Relaxed structures: In3GaPAs3

In In3GaPAs3, every P atom was replaced by N or Sb. Each began in the structure of In3GaPAs3, and the atoms and the lattice relaxed within its symmetry.

In3GaPAs3 (P3m1), relaxed in r2SCAN+SOC (our DFT code):
{"group": "P3m1", "cell": {"a": 4.194, "c": 13.84}, "sites": [["As", "1a", 0, 0, 0.4473], ["As", "1c", "2/3", "1/3", 0.1863], ["As", "1c", "2/3", "1/3", 0.6802], ["Ga", "1c", "2/3", "1/3", 0.5023], ["In", "1a", 0, 0, 0.2556], ["In", "1a", 0, 0, 0.7495], ["In", "1c", "2/3", "1/3", 0.9955], ["P", "1a", 0, 0, 0.9344]]}

In3GaPAs3 (P3m1), relaxed in MS-B86bl (VASP):
{"group": "P3m1", "cell": {"a": 4.22, "c": 13.938}, "sites": [["As", "1a", 0, 0, 0.4469], ["As", "1c", "2/3", "1/3", 0.1869], ["As", "1c", "2/3", "1/3", 0.6799], ["Ga", "1c", "2/3", "1/3", 0.5007], ["In", "1a", 0, 0, 0.2559], ["In", "1a", 0, 0, 0.7499], ["In", "1c", "2/3", "1/3", 0.996], ["P", "1a", 0, 0, 0.935]]}

In3GaPAs3 (P3m1), relaxed in PBE0 (our DFT code):
{"group": "P3m1", "cell": {"a": 4.193, "c": 13.82}, "sites": [["As", "1a", 0, 0, 0.447], ["As", "1c", "2/3", "1/3", 0.1863], ["As", "1c", "2/3", "1/3", 0.6807], ["Ga", "1c", "2/3", "1/3", 0.5022], ["In", "1a", 0, 0, 0.2553], ["In", "1a", 0, 0, 0.7496], ["In", "1c", "2/3", "1/3", 0.9953], ["P", "1a", 0, 0, 0.9346]]}

In3GaPAs3 (P3m1), relaxed in optB88-vdW (SIESTA):
{"group": "P3m1", "cell": {"a": 4.26, "c": 14.065}, "sites": [["As", "1a", 0, 0, 0.4468], ["As", "1c", "2/3", "1/3", 0.1863], ["As", "1c", "2/3", "1/3", 0.6806], ["Ga", "1c", "2/3", "1/3", 0.502], ["In", "1a", 0, 0, 0.2553], ["In", "1a", 0, 0, 0.7497], ["In", "1c", "2/3", "1/3", 0.9957], ["P", "1a", 0, 0, 0.9346]]}

In3GaNAs3 (P3m1), relaxed in PBEsol (our DFT code):
{"group": "P3m1", "cell": {"a": 4.019, "c": 13.354}, "sites": [["As", "1a", 0, 0, 0.4478], ["As", "1c", "2/3", "1/3", 0.1708], ["As", "1c", "2/3", "1/3", 0.6917], ["Ga", "1c", "2/3", "1/3", 0.5087], ["In", "1a", 0, 0, 0.2506], ["In", "1a", 0, 0, 0.7736], ["In", "1c", "2/3", "1/3", 0.9727], ["N", "1a", 0, 0, 0.9352]]}

In3GaNAs3 (P3m1), relaxed in LDA (VASP):
{"group": "P3m1", "cell": {"a": 3.982, "c": 13.252}, "sites": [["As", "1a", 0, 0, 0.4478], ["As", "1c", "2/3", "1/3", 0.1706], ["As", "1c", "2/3", "1/3", 0.6915], ["Ga", "1c", "2/3", "1/3", 0.5087], ["In", "1a", 0, 0, 0.2508], ["In", "1a", 0, 0, 0.7736], ["In", "1c", "2/3", "1/3", 0.9729], ["N", "1a", 0, 0, 0.9352]]}

In3GaNAs3 (P3m1), relaxed in r2SCAN+SOC (our DFT code):
{"group": "P3m1", "cell": {"a": 4.035, "c": 13.364}, "sites": [["As", "1a", 0, 0, 0.4481], ["As", "1c", "2/3", "1/3", 0.1713], ["As", "1c", "2/3", "1/3", 0.6919], ["Ga", "1c", "2/3", "1/3", 0.5088], ["In", "1a", 0, 0, 0.2503], ["In", "1a", 0, 0, 0.7726], ["In", "1c", "2/3", "1/3", 0.9734], ["N", "1a", 0, 0, 0.9346]]}

In3GaNAs3 (P3m1), relaxed in MS-B86bl (VASP):
{"group": "P3m1", "cell": {"a": 4.071, "c": 13.433}, "sites": [["As", "1a", 0, 0, 0.448], ["As", "1c", "2/3", "1/3", 0.1714], ["As", "1c", "2/3", "1/3", 0.6926], ["Ga", "1c", "2/3", "1/3", 0.5089], ["In", "1a", 0, 0, 0.2495], ["In", "1a", 0, 0, 0.7728], ["In", "1c", "2/3", "1/3", 0.9727], ["N", "1a", 0, 0, 0.9352]]}

In3GaNAs3 (P3m1), relaxed in HSE06 (our DFT code):
{"group": "P3m1", "cell": {"a": 4.038, "c": 13.348}, "sites": [["As", "1a", 0, 0, 0.4478], ["As", "1c", "2/3", "1/3", 0.1713], ["As", "1c", "2/3", "1/3", 0.6926], ["Ga", "1c", "2/3", "1/3", 0.5087], ["In", "1a", 0, 0, 0.2498], ["In", "1a", 0, 0, 0.7728], ["In", "1c", "2/3", "1/3", 0.9735], ["N", "1a", 0, 0, 0.9345]]}

In3GaNAs3 (P3m1), relaxed in optB88-vdW (SIESTA):
{"group": "P3m1", "cell": {"a": 4.105, "c": 13.63}, "sites": [["As", "1a", 0, 0, 0.4475], ["As", "1c", "2/3", "1/3", 0.1717], ["As", "1c", "2/3", "1/3", 0.6918], ["Ga", "1c", "2/3", "1/3", 0.5086], ["In", "1a", 0, 0, 0.2502], ["In", "1a", 0, 0, 0.7728], ["In", "1c", "2/3", "1/3", 0.9737], ["N", "1a", 0, 0, 0.9347]]}

In3GaSbAs3 (P3m1), relaxed in r2SCAN (our DFT code):
{"group": "P3m1", "cell": {"a": 4.311, "c": 14.263}, "sites": [["As", "1a", 0, 0, 0.4468], ["As", "1c", "2/3", "1/3", 0.1974], ["As", "1c", "2/3", "1/3", 0.671], ["Ga", "1c", "2/3", "1/3", 0.4975], ["In", "1a", 0, 0, 0.2603], ["In", "1a", 0, 0, 0.7336], ["In", "1c", "2/3", "1/3", 0.0128], ["Sb", "1a", 0, 0, 0.9317]]}

In3GaSbAs3 (P3m1), relaxed in PBEsol (our DFT code):
{"group": "P3m1", "cell": {"a": 4.294, "c": 14.201}, "sites": [["As", "1a", 0, 0, 0.4472], ["As", "1c", "2/3", "1/3", 0.1976], ["As", "1c", "2/3", "1/3", 0.671], ["Ga", "1c", "2/3", "1/3", 0.4968], ["In", "1a", 0, 0, 0.2606], ["In", "1a", 0, 0, 0.7333], ["In", "1c", "2/3", "1/3", 0.0131], ["Sb", "1a", 0, 0, 0.9314]]}

In3GaSbAs3 (P3m1), relaxed in LDA (VASP):
{"group": "P3m1", "cell": {"a": 4.256, "c": 14.082}, "sites": [["As", "1a", 0, 0, 0.4473], ["As", "1c", "2/3", "1/3", 0.1976], ["As", "1c", "2/3", "1/3", 0.6709], ["Ga", "1c", "2/3", "1/3", 0.4967], ["In", "1a", 0, 0, 0.2607], ["In", "1a", 0, 0, 0.7334], ["In", "1c", "2/3", "1/3", 0.0131], ["Sb", "1a", 0, 0, 0.9313]]}

In3GaSbAs3 (P3m1), relaxed in MS-B86bl (VASP):
{"group": "P3m1", "cell": {"a": 4.34, "c": 14.339}, "sites": [["As", "1a", 0, 0, 0.4466], ["As", "1c", "2/3", "1/3", 0.1976], ["As", "1c", "2/3", "1/3", 0.6712], ["Ga", "1c", "2/3", "1/3", 0.4965], ["In", "1a", 0, 0, 0.2599], ["In", "1a", 0, 0, 0.7339], ["In", "1c", "2/3", "1/3", 0.013], ["Sb", "1a", 0, 0, 0.9324]]}

In3GaSbAs3 (P3m1), relaxed in HSE06 (our DFT code):
{"group": "P3m1", "cell": {"a": 4.313, "c": 14.25}, "sites": [["As", "1a", 0, 0, 0.4465], ["As", "1c", "2/3", "1/3", 0.1972], ["As", "1c", "2/3", "1/3", 0.6716], ["Ga", "1c", "2/3", "1/3", 0.4975], ["In", "1a", 0, 0, 0.2599], ["In", "1a", 0, 0, 0.7339], ["In", "1c", "2/3", "1/3", 0.0124], ["Sb", "1a", 0, 0, 0.932]]}

In3GaSbAs3 (P3m1), relaxed in optB88-vdW (SIESTA):
{"group": "P3m1", "cell": {"a": 4.377, "c": 14.491}, "sites": [["As", "1a", 0, 0, 0.4467], ["As", "1c", "2/3", "1/3", 0.1974], ["As", "1c", "2/3", "1/3", 0.6712], ["Ga", "1c", "2/3", "1/3", 0.4965], ["In", "1a", 0, 0, 0.2604], ["In", "1a", 0, 0, 0.7337], ["In", "1c", "2/3", "1/3", 0.0131], ["Sb", "1a", 0, 0, 0.9319]]}
